Relaxed structures: Ti2SiGe

One point defect at a time was put into Ti2SiGe: Si vacancy (site 4 of 4); Ti vacancy (site 6 of 8). The perfect cell has 32 atoms. Its lattice was held, and the atoms relaxed.

Ti2SiGe (Pm), relaxed in PBEsol:
{"group": "Pm", "cell": {"a": 7.528, "b": 3.622, "c": 8.782, "beta": 95.13}, "sites": [["Ge", "1a", 0.7465, 0, 0.0349], ["Ge", "1b", 0.2468, 0.5, 0.2751], ["Ge", "1b", 0.2532, 0.5, 0.7753], ["Ge", "1b", 0.7536, 0.5, 0.7649], ["Si", "1a", 0.2466, 0, 0.0259], ["Si", "1a", 0.2532, 0, 0.5256], ["Si", "1a", 0.7542, 0, 0.512], ["Si", "1b", 0.7457, 0.5, 0.2899], ["Ti", "1a", 0.0013, 0, 0.7727], ["Ti", "1a", 0.4993, 0, 0.2749], ["Ti", "1a", 0.5042, 0, 0.7756], ["Ti", "1a", 0.9948, 0, 0.278], ["Ti", "1b", 0.0044, 0.5, 0.5253], ["Ti", "1b", 0.4954, 0.5, 0.0287], ["Ti", "1b", 0.5012, 0.5, 0.5231], ["Ti", "1b", 0.9995, 0.5, 0.024]]}

A neutral Si vacancy (site 4 of 4) in Ti2SiGe (Pm), 32-atom cell, relaxed in PBEsol:
31
Lattice="0 -7.2437 0 7.5204 0 -0.3309 -0.3999 3.6218 8.7728" pbc="T T T"
Ti 7.471 -3.632 -0.118
Ti 7.471 0.01 -0.118
Ge 5.589 -1.811 0.018
Ge 5.564 -5.433 0.119
Ti 3.688 -3.618 0.112
Ti 3.688 -0.004 0.112
Si 1.815 -5.433 0.239
Si 1.812 -1.811 0.175
Ti 7.327 -5.433 2.145
Ti 7.354 -1.811 2.099
Ti 3.69 -5.433 2.282
Ge 1.729 -3.63 2.341
Si 5.473 -3.612 2.323
Ti 3.626 -1.811 2.25
Ge 1.729 0.008 2.341
Si 5.473 -0.01 2.323
Si 5.464 -1.811 4.255
Ti 3.565 -3.586 4.427
Ti 3.565 -0.036 4.427
Si 1.693 1.811 4.531
Ti -0.194 -3.598 4.59
Si 1.687 -1.811 4.555
Ti -0.194 -0.024 4.59
Ge 5.421 -3.642 6.334
Ge 5.421 0.02 6.334
Ti 3.541 -1.811 6.648
Ti 3.52 1.811 6.599
Ge 1.638 -3.612 6.675
Ge 1.638 -0.01 6.675
Ti -0.26 -1.811 6.79
Ti -0.267 1.811 6.782

A neutral Ti vacancy (site 6 of 8) in Ti2SiGe (Pm), 32-atom cell, relaxed in PBEsol:
31
Lattice="0 -7.2437 0 7.5204 0 -0.3309 -0.3999 3.6218 8.7728" pbc="T T T"
Ti 7.492 -3.627 -0.16
Ti 7.492 0.006 -0.16
Ti 3.707 -3.621 0.016
Ge 5.601 -1.811 0.012
Ti 3.707 -0.001 0.016
Si 1.854 -5.433 0.137
Ge 5.583 -5.433 0.07
Si 1.814 -1.811 0.179
Ti 7.368 -5.433 2.114
Ti 7.37 -1.811 2.096
Ti 3.665 -1.811 2.2
Ti 3.641 -5.433 2.288
Ge 1.751 -3.618 2.318
Si 5.494 -3.622 2.315
Ge 1.751 -0.004 2.318
Si 5.494 0 2.315
Si 5.463 -1.811 4.26
Si 5.482 1.811 4.261
Ti 3.562 -3.614 4.478
Ti 3.562 -0.008 4.478
Si 1.691 1.811 4.523
Ti -0.163 -3.619 4.636
Si 1.696 -1.811 4.574
Ti -0.163 -0.003 4.636
Ge 5.304 -3.696 6.498
Ge 5.304 0.074 6.498
Ti 3.497 -1.811 6.635
Ge 1.648 -3.679 6.684
Ge 1.648 0.058 6.684
Ti -0.307 -1.811 6.77
Ti -0.285 1.811 6.773
